Relaxed structures: PbSnSeTe

The amount of Sb in PbSnSeTe was varied, by putting it in place of one Te atom in cells of 28 and 16 atoms. In each cell the atoms and the lattice relaxed.

Sb substituting for Te in PbSnSeTe (R3m), 14.3% Sb, relaxed in PBEsol (VASP):
{"group": "R3", "cell": {"a": 11.561, "c": 21.475}, "sites": [["Pb", "3a", 0, 0, 0.4338], ["Pb", "9b", 0.0486, 0.2393, 0.1013], ["Pb", "9b", 0.1484, 0.7123, 0.4328], ["Sb", "3a", 0, 0, 0.6757], ["Se", "3a", 0, 0, 0.1808], ["Se", "9b", 0.0505, 0.2384, 0.8475], ["Se", "9b", 0.1459, 0.7161, 0.1812], ["Sn", "3a", 0, 0, 0.9232], ["Sn", "9b", 0.0442, 0.2286, 0.5922], ["Sn", "9b", 0.1425, 0.7157, 0.9229], ["Te", "9b", 0.0464, 0.2373, 0.3418], ["Te", "9b", 0.1426, 0.7133, 0.6759]]}

Sb substituting for Te in PbSnSeTe (R3m), 25% Sb, relaxed in PBEsol (VASP):
{"group": "R3m", "cell": {"a": 8.702, "c": 21.334}, "sites": [["Pb", "3a", 0, 0, 0.5055], ["Pb", "9b", 0.0024, 0.5012, 0.5049], ["Sb", "3a", 0, 0, 0.7469], ["Se", "3a", 0, 0, 0.2522], ["Se", "9b", 0, 0.5, 0.2525], ["Sn", "3a", 0, 0, 0.994], ["Sn", "9b", 0.1708, 0.3417, 0.3305], ["Te", "9b", 0.1671, 0.3343, 0.0792]]}
